Relaxed structures: Ta2Nb5

Films of Ta2Nb5 were cut with (0001) or (10-11) faces. Each has the bulk's composition, and bare surfaces. Indices refer to the conventional cell of the ordered crystal (R-3m). On the cubic axes of the simpler crystal in which Nb and Ta aren't told apart, (0001) is of the type {111} and (10-11) is of the type {433}. The in-plane lattice was held at the bulk's, and all atoms relaxed.

The (10-11) surface of Ta2Nb5 (R-3m), 7.9 Å film, relaxed in r2SCAN:
14
Lattice="7.2078 -0.0003 0 -1.5127 4.4182 0 0 0 20.3013" pbc="T T F"
Nb 2.181 0.747 6.832
Nb 5.186 4.244 7.222
Ta 2.594 3.356 7.697
Nb 0.005 2.47 8.175
Ta 4.532 1.552 8.661
Nb 1.873 0.641 9.374
Nb 4.908 4.148 9.853
Nb 2.299 3.255 10.448
Nb -0.36 2.345 10.927
Ta 4.188 1.434 11.64
Nb 1.507 0.516 12.127
Ta 4.614 4.048 12.604
Nb 2.021 3.16 13.079
Nb -0.668 2.239 13.469

The (10-11) surface of Ta2Nb5 (R-3m), 7.9 Å film, relaxed in PBEsol:
14
Lattice="7.1439 -0.0007 0 -1.4995 4.3798 0 0 0 20.3013" pbc="T T F"
Nb 2.153 0.737 6.848
Nb 5.174 4.218 7.24
Ta 2.571 3.327 7.705
Nb 0.001 2.447 8.195
Ta 4.487 1.536 8.678
Nb 1.856 0.636 9.383
Nb 4.868 4.113 9.854
Nb 2.276 3.226 10.447
Nb -0.358 2.324 10.918
Ta 4.156 1.423 11.624
Nb 1.497 0.513 12.106
Ta 4.572 4.012 12.596
Nb 1.969 3.121 13.061
Nb -0.654 2.223 13.453

The (10-11) surface of Ta2Nb5 (R-3m), 7.9 Å film, relaxed in r2SCAN+SOC:
14
Lattice="7.2058 -0.0012 0 -1.5128 4.4186 0 0 0 20.3013" pbc="T T F"
Nb 2.184 0.748 6.829
Nb 5.185 4.244 7.222
Ta 2.593 3.356 7.698
Nb 0.005 2.47 8.176
Ta 4.532 1.552 8.661
Nb 1.873 0.641 9.372
Nb 4.906 4.148 9.851
Nb 2.299 3.255 10.45
Nb -0.362 2.344 10.93
Ta 4.186 1.433 11.64
Nb 1.507 0.516 12.126
Ta 4.611 4.047 12.603
Nb 2.019 3.16 13.079
Nb -0.672 2.238 13.472
